Trigonal SnZrSi2O8 from first principles

This crystal was derived from SnGeSi2O8 (P3m1; itself made from SiO2 by substitution) by replacing Ge by Zr.

Method
The geometry is from PBEsol (our DFT code, 420 eV cutoff) under symmetry constraints. Single-point runs followed with the hybrid PBE0@PBE (GPAW). Values from the machine-learned potential MACE-MPA-0+D3(BJ) follow a separate relaxation.

Computing times, on virtual CPUs of a shared Intel Xeon (Granite Rapids) server
Method | k-points | One run
PBEsol (our DFT code) | 6×6×3 | 78 s on 1 CPU
PBE0@PBE (GPAW) | 3×3×2 | not given
MACE-MPA-0+D3(BJ) | n/a | under 1 s on 1 CPU
One run is the wall time to compute the 12-atom cell from scratch, at fixed geometry with those k-points, plus any analysis of its bands, orbitals and charges, which differs between methods.

A machine-learned potential finds that this structure, once disturbed, distorts and gains at least 118 meV per atom.

Structure
{"space_group": "P3m1 (No. 156)", "abc_angstrom": [5.524, 5.524, 10.09], "angles": [90, 90, 120], "sites": [["O", "3d", 0.1663, 0.3326, 0.9968], ["O", "3d", 0.1666, 0.3332, 0.5035], ["O", "1b", 0.3333, 0.6667, 0.7089], ["O", "1a", 0, 0, 0.295], ["Si", "1a", 0, 0, 0.4543], ["Si", "1b", 0.3333, 0.6667, 0.5481], ["Zr", "1a", 0, 0, 0.0957], ["Sn", "1b", 0.3333, 0.6667, 0.897]]}

Properties
Band gap (eV): PBEsol gives 3.22, PBE0@PBE gives 5.68
Formation energy (eV/atom): PBEsol gives −2.390, MACE-MPA-0+D3(BJ) gives −2.455
Volume per atom (Å³): PBEsol gives 22.22, MACE-MPA-0+D3(BJ) gives 22.51
Harmonic-mean electron mass (m_e): PBEsol gives 1.294
Harmonic-mean hole mass (m_e): PBEsol gives 2.21

In PBEsol the gap is direct; the valence edge is mainly O p.

Stability
At 0 K, MACE-MPA-0+D3(BJ) finds it unstable, with imaginary vibration at the zone centre (down to 216i cm⁻¹).